Relaxed structures: Mo3ReS7Te

One point defect at a time was put into Mo3ReS7Te: S vacancy (site 2 of 7); S vacancy (site 6 of 7). The perfect cell has 24 atoms. Its lattice was held, and the atoms relaxed.

Mo3ReS7Te (Pm), spin-polarized, relaxed in r2SCAN+rVV10:
{"group": "Pm", "cell": {"a": 5.574, "b": 3.228, "c": 12.718, "beta": 90.23}, "sites": [["Mo", "1a", 0.6616, 0, 0.2371], ["Mo", "1b", 0.1734, 0.5, 0.2377], ["Mo", "1b", 0.8161, 0.5, 0.7566], ["Re", "1a", 0.3469, 0, 0.7572], ["S", "1a", 0.3315, 0, 0.115], ["S", "1a", 0.3356, 0, 0.3586], ["S", "1a", 0.6627, 0, 0.6339], ["S", "1a", 0.6666, 0, 0.88], ["S", "1b", 0.167, 0.5, 0.6411], ["S", "1b", 0.1679, 0.5, 0.8727], ["S", "1b", 0.8342, 0.5, 0.1199], ["Te", "1b", 0.8364, 0.5, 0.39]]}

A neutral S vacancy (site 2 of 7) in Mo3ReS7Te (Pm), 24-atom cell, spin-polarized, relaxed in r2SCAN+rVV10:
23
Lattice="5.574 3.2278 0.0112 -5.574 3.2278 -0.0112 0.0249 -3.2278 12.7183" pbc="T T T"
S -1.848 3.226 1.514
S 3.726 3.23 1.525
S 0.951 1.614 1.608
S 0.946 4.842 1.598
Mo -1.002 1.614 3.081
Re -3.636 3.22 3.065
Re 1.938 3.235 3.076
Mo -1.001 4.842 3.078
S -4.627 1.614 4.545
S -1.865 -0.001 4.633
S 0.954 1.614 4.552
S -1.865 3.228 4.633
Te -0.936 1.614 7.793
Te 4.673 1.614 7.796
S 1.894 -0.033 8.185
S 1.894 3.261 8.185
Mo 0.954 -1.614 9.707
Mo -1.869 -0.032 9.707
Mo 3.705 0.032 9.718
Mo 0.98 1.614 9.711
S -0.905 1.614 11.185
S -3.718 -0.009 11.251
S 1.856 0.009 11.262

A neutral S vacancy (site 2 of 7) in Mo3ReS7Te (Pm), 24-atom cell, spin-polarized, relaxed in rVV10:
23
Lattice="5.6457 3.2774 0.0132 -5.6457 3.2774 -0.0132 0.0299 -3.2774 12.7156" pbc="T T T"
S -1.872 3.274 1.492
S 3.774 3.281 1.506
S 0.966 1.639 1.582
S 0.956 4.916 1.573
Mo -1.007 1.639 3.078
Re -3.69 3.269 3.061
Re 1.955 3.286 3.074
Mo -1.011 4.916 3.076
S -1.892 0.001 4.649
S -4.69 1.639 4.565
S 0.969 1.639 4.574
S -1.892 3.276 4.649
Te -0.936 1.639 7.761
Te 4.738 1.639 7.769
S 1.922 -0.031 8.168
S 1.922 3.309 8.168
Mo 0.974 -1.639 9.712
Mo -1.889 -0.029 9.711
Mo 3.757 0.029 9.724
Mo 1.001 1.639 9.717
S -0.911 1.639 11.207
S -3.761 -0.008 11.275
S 1.885 0.008 11.288

A neutral S vacancy (site 6 of 7) in Mo3ReS7Te (Pm), 24-atom cell, spin-polarized, relaxed in r2SCAN+rVV10:
23
Lattice="5.574 3.2278 0.0112 -5.574 3.2278 -0.0112 0.0249 -3.2278 12.7183" pbc="T T T"
S -1.87 3.228 1.511
S 3.714 3.228 1.511
S 0.936 1.614 1.598
S 0.936 4.842 1.598
Mo -1.017 1.609 3.071
Re -3.656 3.228 3.065
Re 1.934 3.228 3.069
Mo -1.017 4.846 3.071
S -4.639 1.608 4.538
S 0.935 1.619 4.549
S -1.876 0 4.631
S -1.879 3.228 4.624
Te -0.876 1.602 7.788
Te 4.698 1.626 7.799
S 1.868 0 8.19
S 1.883 3.228 8.207
Mo 1.011 -1.623 9.711
Mo -1.89 0 9.706
Mo 3.713 0 9.73
Mo 1.011 1.623 9.711
S -0.903 -1.618 11.197
S -0.903 1.618 11.197
S 1.892 0 11.276

A neutral S vacancy (site 6 of 7) in Mo3ReS7Te (Pm), 24-atom cell, spin-polarized, relaxed in rVV10:
23
Lattice="5.6457 3.2774 0.0132 -5.6457 3.2774 -0.0132 0.0299 -3.2774 12.7156" pbc="T T T"
S -1.891 3.277 1.486
S 3.763 3.277 1.491
S 0.949 1.637 1.573
S 0.949 4.917 1.573
Mo -1.027 1.634 3.069
Re -3.704 3.277 3.06
Re 1.955 3.277 3.067
Mo -1.027 4.92 3.069
S -1.901 0 4.648
S -4.698 1.634 4.556
S 0.948 1.643 4.569
S -1.903 3.277 4.641
Te -0.886 1.629 7.756
Te 4.76 1.648 7.769
S 1.899 0 8.174
S 1.911 3.277 8.195
Mo 1.029 -1.645 9.716
Mo -1.909 0 9.711
Mo 3.764 0 9.739
Mo 1.029 1.645 9.716
S -0.911 -1.642 11.219
S -0.911 1.642 11.219
S 1.918 0 11.303
